ZnZrNi2 (P4/mmm)

This crystal was built from MgZrNi2 (P4/mmm) by replacing Mg by Zn.

r2SCAN: meta-GGA DFT (our DFT code), gave the structure
HSE06: hybrid DFT (our DFT code), relaxed for itself

Computing times, on virtual CPUs of a shared AMD EPYC server
Method | k-points | One run
r2SCAN (our DFT code) | 12×12×6 | 36 s on 1 CPU
TPSS (VASP) | 12×12×6 | not given
HSE06 (our DFT code) | 10×10×5 | 46 s on 2 CPUs
One run is the wall time to compute the 4-atom cell from scratch, at fixed geometry with those k-points, plus any analysis of its bands, orbitals and charges, which differs between methods.

The properties listed below are for a state with no moment on Ni. The plasma energy is the unscreened one, from the bands' slopes on the Fermi surface, which was sampled on a fine grid of its own, and not on the k-mesh. It is not the plasmon's energy, which is shifted by transitions between bands. Among metals that have been measured, Drude fits to optical data mostly come within 10% of such values for simple and noble metals. They are up to about 40% lower for transition metals and their compounds, and lower still for strongly correlated ones. The mean over directions is a root mean square. The product ρλ of resistivity and mean free path follows from the Fermi surface alone, which was sampled on a fine grid of its own, and not on the k-mesh. It assumes one mean free path λ for all electrons, and gives neither ρ nor λ by itself. The smaller it is, the less resistivity a thin film's or wire's surfaces add. As a guide to real films it is rough: among metals that have been measured, fits to resistivity against thickness match it for some, and are larger for most, at times tenfold. The mean over directions is a harmonic one. HSE06 tends to make a metal's bands too wide and its moments too large, so a GGA is often nearer to measurement.

Formation energy (eV/atom): r2SCAN gives −0.285, HSE06 gives −0.282
Volume per atom (Å³): r2SCAN gives 14.00, HSE06 gives 14.20
Drude plasma energy (mean over directions), in eV: r2SCAN gives 4.92
Resistivity times mean free path, ρλ (mean over directions), in 10⁻¹⁶ Ω m²: r2SCAN gives 9.56

It has no band gap in r2SCAN, and the states at the Fermi level are mainly Ni d and Zr d. It has none in HSE06 either.

At 0 K, r2SCAN finds no imaginary vibration at the zone centre, though PBEsol in our DFT code finds an imaginary vibration in a supercell of 128 atoms, which may only come from too few k-points.

data_ZnZrNi2
_symmetry_space_group_name_H-M 'P4/mmm'
_symmetry_Int_Tables_number 123
_cell_length_a 3.085
_cell_length_b 3.085
_cell_length_c 5.887
_cell_angle_alpha 90
_cell_angle_beta 90
_cell_angle_gamma 90
loop_
_atom_site_label
_atom_site_fract_x
_atom_site_fract_y
_atom_site_fract_z
Zn1 0 0 0
Ni1 0.5 0.5 0.2212
Zr1 0 0 0.5